Relaxed structures: Mn2CoAl

In Mn2CoAl, one Al atom in 8 was replaced by Na, Zr or Hf. All runs used one cell of 32 atoms, in which the atoms and the lattice relaxed.

Na substituting for Al in Mn2CoAl (F-43m), 1 in 8, spin-polarized, relaxed in PBEsol (doubtful):
{"group": "F-43m", "cell": {"a": 11.352}, "sites": [["Al", "4b", 0, 0, 0.5], ["Al", "24g", 0.0003, 0.25, 0.75], ["Co", "16e", 0.1246, 0.1246, 0.3754], ["Co", "16e", 0.1279, 0.1279, 0.8721], ["Mn", "4c", 0.25, 0.25, 0.25], ["Mn", "4d", 0.25, 0.25, 0.75], ["Mn", "16e", 0.1245, 0.1245, 0.6245], ["Mn", "16e", 0.1259, 0.1259, 0.1259], ["Mn", "24f", 0, 0, 0.2514], ["Na", "4a", 0, 0, 0]]}

Na substituting for Al in Mn2CoAl (F-43m), 1 in 8, spin-polarized, relaxed in r2SCAN (doubtful):
{"group": "F-43m", "cell": {"a": 11.836}, "sites": [["Al", "4b", 0, 0, 0.5], ["Al", "24g", 0.001, 0.25, 0.25], ["Co", "16e", 0.1251, 0.1251, 0.3749], ["Co", "16e", 0.1303, 0.1303, 0.8697], ["Mn", "4c", 0.25, 0.25, 0.25], ["Mn", "4d", 0.25, 0.25, 0.75], ["Mn", "16e", 0.1243, 0.1243, 0.1243], ["Mn", "16e", 0.1271, 0.1271, 0.6271], ["Mn", "24f", 0, 0, 0.2534], ["Na", "4a", 0, 0, 0]]}

Zr substituting for Al in Mn2CoAl (F-43m), 1 in 8, spin-polarized, relaxed in PBEsol (doubtful):
{"group": "F-43m", "cell": {"a": 11.376}, "sites": [["Al", "4b", 0, 0, 0.5], ["Al", "24g", 0, 0.25, 0.25], ["Co", "16e", 0.1253, 0.1253, 0.3747], ["Co", "16e", 0.1274, 0.1274, 0.8726], ["Mn", "4c", 0.25, 0.25, 0.25], ["Mn", "4d", 0.25, 0.25, 0.75], ["Mn", "16e", 0.1247, 0.1247, 0.6247], ["Mn", "16e", 0.127, 0.127, 0.127], ["Mn", "24f", 0, 0, 0.2543], ["Zr", "4a", 0, 0, 0]]}

Hf substituting for Al in Mn2CoAl (F-43m), 1 in 8, spin-polarized, relaxed in PBEsol (doubtful):
{"group": "F-43m", "cell": {"a": 11.371}, "sites": [["Al", "4b", 0, 0, 0.5], ["Al", "24g", 0, 0.25, 0.75], ["Co", "16e", 0.1252, 0.1252, 0.3748], ["Co", "16e", 0.1273, 0.1273, 0.8727], ["Hf", "4a", 0, 0, 0], ["Mn", "4c", 0.25, 0.25, 0.25], ["Mn", "4d", 0.25, 0.25, 0.75], ["Mn", "16e", 0.1248, 0.1248, 0.6248], ["Mn", "16e", 0.1272, 0.1272, 0.1272], ["Mn", "24f", 0, 0, 0.2536]]}

Hf substituting for Al in Mn2CoAl (F-43m), 1 in 8, spin-polarized, relaxed in r2SCAN (doubtful):
{"group": "F-43m", "cell": {"a": 11.93}, "sites": [["Al", "4b", 0, 0, 0.5], ["Al", "24g", 0.0027, 0.25, 0.75], ["Co", "16e", 0.1253, 0.1253, 0.3747], ["Co", "16e", 0.1257, 0.1257, 0.8743], ["Hf", "4a", 0, 0, 0], ["Mn", "4c", 0.25, 0.25, 0.25], ["Mn", "4d", 0.25, 0.25, 0.75], ["Mn", "16e", 0.1239, 0.1239, 0.6239], ["Mn", "16e", 0.1301, 0.1301, 0.1301], ["Mn", "24f", 0, 0, 0.2499]]}
